Relaxed structures: Mg3IrCu2

Films of Mg3IrCu2 with (10-10) faces were cut to different thicknesses. Each has the bulk's composition, and bare surfaces. Indices refer to the conventional cell of the ordered crystal (P-3m1). On the cubic axes of the simpler crystal in which Cu and Ir aren't told apart, (10-10) is of the type {211}. The in-plane lattice was held at the bulk's, and all atoms relaxed.

Mg3IrCu2 (P-3m1), relaxed in r2SCAN+SOC:
{"group": "P-3m1", "cell": {"a": 4.385, "c": 10.782}, "sites": [["Cu", "1a", 0, 0, 0], ["Cu", "1b", 0, 0, 0.5], ["Cu", "2d", "1/3", "2/3", 0.3248], ["Ir", "2d", "1/3", "2/3", 0.8313], ["Mg", "2c", 0, 0, 0.2475], ["Mg", "2d", "1/3", "2/3", 0.0814], ["Mg", "2d", "1/3", "2/3", 0.5835]]}

The (10-10) surface of Mg3IrCu2 (P-3m1), 3.8 Å film, relaxed in r2SCAN:
12
Lattice="4.3857 0 0 0 10.7717 0 0 0 15.5261" pbc="T T F"
Mg 0 10.623 5.934
Mg 0 7.08 6.223
Mg 2.193 2.737 6.824
Cu 0 4.35 6.978
Ir 0 1.721 7.624
Cu 2.193 0 7.763
Cu 2.193 5.386 7.763
Ir 0 9.051 7.902
Cu 0 6.421 8.548
Mg 2.193 8.034 8.702
Mg 0 3.691 9.303
Mg 0 0.148 9.592

The (10-10) surface of Mg3IrCu2 (P-3m1), 3.8 Å film, relaxed in PBEsol:
12
Lattice="4.3754 0 0 0 10.748 0 0 0 15.5261" pbc="T T F"
Mg 0 10.593 5.893
Mg 0 7.079 6.224
Mg 2.188 2.739 6.851
Cu 0 4.338 6.981
Ir 0 1.675 7.627
Cu 2.188 0 7.763
Cu 2.188 5.374 7.763
Ir 0 9.073 7.899
Cu 0 6.41 8.545
Mg 2.188 8.009 8.675
Mg 0 3.669 9.302
Mg 0 0.155 9.633

The (10-10) surface of Mg3IrCu2 (P-3m1), 3.8 Å film, relaxed in r2SCAN+SOC:
12
Lattice="4.3852 0 0 0 10.7822 0 0 0 15.5261" pbc="T T F"
Mg 0 10.634 5.91
Mg 0 7.099 6.227
Mg 2.193 2.737 6.838
Cu 0 4.351 6.98
Ir 0 1.696 7.628
Cu 2.193 0 7.763
Cu 2.193 5.391 7.763
Ir 0 9.087 7.898
Cu 0 6.431 8.546
Mg 2.193 8.045 8.689
Mg 0 3.683 9.299
Mg 0 0.148 9.616

The (10-10) surface of Mg3IrCu2 (P-3m1), 7.6 Å film, relaxed in r2SCAN:
24
Lattice="4.3857 0 0 0 10.7717 0 0 0 19.3153" pbc="T T F"
Mg 0 6.658 5.908
Cu 0 3.903 6.182
Cu 2.193 4.996 6.601
Mg 2.193 2.382 6.671
Mg 0 10.654 7.205
Ir 0 8.149 8.003
Ir 0 2.318 8.219
Mg 0 5.135 8.343
Mg 2.193 6.903 8.446
Cu 2.193 9.36 8.469
Cu 2.193 3.779 8.984
Mg 2.193 1.06 9.214
Mg 0 9.711 10.101
Cu 0 6.993 10.331
Cu 0 1.411 10.847
Mg 0 3.869 10.869
Mg 2.193 5.637 10.972
Ir 2.193 8.454 11.096
Ir 2.193 2.622 11.312
Mg 2.193 0.118 12.111
Mg 0 8.39 12.644
Cu 0 5.776 12.714
Cu 2.193 6.868 13.133
Mg 2.193 4.114 13.408

The (10-10) surface of Mg3IrCu2 (P-3m1), 7.6 Å film, relaxed in PBEsol:
24
Lattice="4.3754 0 0 0 10.748 0 0 0 19.3153" pbc="T T F"
Mg 0 6.602 5.91
Cu 0 3.861 6.21
Cu 2.188 4.952 6.628
Mg 2.188 2.349 6.688
Mg 0 10.632 7.199
Ir 0 8.126 7.991
Ir 0 2.312 8.256
Mg 0 5.116 8.359
Mg 2.188 6.877 8.427
Cu 2.188 9.331 8.46
Cu 2.188 3.753 8.997
Mg 2.188 1.045 9.235
Mg 0 9.703 10.08
Cu 0 6.995 10.318
Cu 0 1.417 10.855
Mg 0 3.871 10.889
Mg 2.188 5.633 10.956
Ir 2.188 8.436 11.059
Ir 2.188 2.622 11.324
Mg 2.188 0.116 12.116
Mg 0 8.399 12.628
Cu 0 5.796 12.688
Cu 2.188 6.887 13.105
Mg 2.188 4.146 13.405

The (10-10) surface of Mg3IrCu2 (P-3m1), 7.6 Å film, relaxed in r2SCAN+SOC:
24
Lattice="4.3852 0 0 0 10.7822 0 0 0 19.3153" pbc="T T F"
Mg 0 6.665 5.912
Cu 0 3.905 6.186
Cu 2.193 4.997 6.601
Mg 2.193 2.383 6.668
Mg 0 10.665 7.212
Ir 0 8.158 8.011
Ir 0 2.327 8.221
Mg 0 5.141 8.345
Mg 2.193 6.904 8.445
Cu 2.193 9.362 8.477
Cu 2.193 3.78 8.983
Mg 2.193 1.058 9.208
Mg 0 9.725 10.107
Cu 0 7.003 10.332
Cu 0 1.42 10.839
Mg 0 3.878 10.871
Mg 2.193 5.641 10.97
Ir 2.193 8.455 11.095
Ir 2.193 2.624 11.305
Mg 2.193 0.117 12.104
Mg 0 8.399 12.648
Cu 0 5.785 12.714
Cu 2.193 6.878 13.129
Mg 2.193 4.117 13.403

The (10-10) surface of Mg3IrCu2 (P-3m1), 11.4 Å film, relaxed in r2SCAN:
36
Lattice="4.3857 0 0 0 10.7717 0 0 0 23.1045" pbc="T T F"
Mg 0 0.72 6.424
Mg 0 6.331 6.482
Cu 0 3.698 6.811
Ir 0 8.929 6.842
Mg 2.193 2.504 7.579
Cu 2.193 5.101 7.618
Cu 2.193 10.506 7.621
Mg 2.193 7.951 7.806
Ir 0 1.857 8.83
Mg 0 4.596 9.097
Mg 0 9.938 9.135
Cu 0 7.358 9.154
Cu 2.193 3.506 10.111
Mg 2.193 0.874 10.172
Mg 2.193 6.3 10.335
Ir 2.193 8.963 10.407
Mg 0 2.652 11.415
Cu 0 0 11.552
Cu 0 5.386 11.552
Mg 0 8.12 11.69
Ir 2.193 1.809 12.698
Mg 2.193 4.471 12.769
Mg 2.193 9.897 12.932
Cu 2.193 7.265 12.993
Mg 0 0.834 13.969
Cu 0 3.414 13.951
Mg 0 6.176 14.008
Ir 0 8.915 14.275
Mg 2.193 2.821 15.298
Cu 2.193 0.266 15.484
Cu 2.193 5.671 15.487
Mg 2.193 8.268 15.526
Ir 0 1.843 16.262
Cu 0 7.074 16.293
Mg 0 4.441 16.623
Mg 0 10.052 16.681

The (10-10) surface of Mg3IrCu2 (P-3m1), 11.4 Å film, relaxed in PBEsol:
36
Lattice="4.3754 0 0 0 10.748 0 0 0 23.1045" pbc="T T F"
Mg 0 0.686 6.428
Mg 0 6.281 6.476
Cu 0 3.659 6.831
Ir 0 8.878 6.878
Mg 2.188 2.439 7.545
Cu 2.188 5.026 7.609
Cu 2.188 10.402 7.61
Mg 2.188 7.858 7.811
Ir 0 1.875 8.834
Mg 0 4.613 9.1
Mg 0 9.939 9.146
Cu 0 7.372 9.181
Cu 2.188 3.485 10.071
Mg 2.188 0.87 10.172
Mg 2.188 6.282 10.351
Ir 2.188 8.938 10.402
Mg 0 2.649 11.405
Cu 0 0 11.552
Cu 0 5.374 11.552
Mg 0 8.099 11.699
Ir 2.188 1.81 12.703
Mg 2.188 4.466 12.754
Mg 2.188 9.878 12.933
Cu 2.188 7.263 13.034
Cu 0 3.376 13.923
Mg 0 0.809 13.959
Mg 0 6.136 14.004
Ir 0 8.873 14.27
Mg 2.188 2.89 15.294
Cu 2.188 0.346 15.494
Cu 2.188 5.722 15.496
Mg 2.188 8.309 15.56
Ir 0 1.87 16.227
Cu 0 7.089 16.274
Mg 0 4.467 16.629
Mg 0 10.062 16.676

The (10-10) surface of Mg3IrCu2 (P-3m1), 11.4 Å film, relaxed in r2SCAN+SOC:
36
Lattice="4.3852 0 0 0 10.7822 0 0 0 23.1045" pbc="T T F"
Mg 0 0.722 6.417
Mg 0 6.337 6.481
Cu 0 3.7 6.811
Ir 0 8.941 6.841
Mg 2.193 2.501 7.568
Cu 2.193 5.099 7.611
Cu 2.193 10.505 7.611
Mg 2.193 7.947 7.805
Ir 0 1.866 8.822
Mg 0 4.607 9.095
Mg 0 9.958 9.137
Cu 0 7.378 9.158
Cu 2.193 3.506 10.102
Mg 2.193 0.876 10.169
Mg 2.193 6.307 10.337
Ir 2.193 8.97 10.404
Mg 0 2.654 11.41
Cu 0 0 11.552
Cu 0 5.391 11.552
Mg 0 8.128 11.694
Ir 2.193 1.812 12.7
Mg 2.193 4.475 12.768
Mg 2.193 9.906 12.935
Cu 2.193 7.276 13.003
Cu 0 3.404 13.946
Mg 0 0.825 13.968
Mg 0 6.175 14.009
Ir 0 8.916 14.283
Mg 2.193 2.835 15.3
Cu 2.193 0.277 15.493
Cu 2.193 5.683 15.494
Mg 2.193 8.281 15.536
Ir 0 1.841 16.263
Cu 0 7.082 16.293
Mg 0 4.446 16.624
Mg 0 10.06 16.688
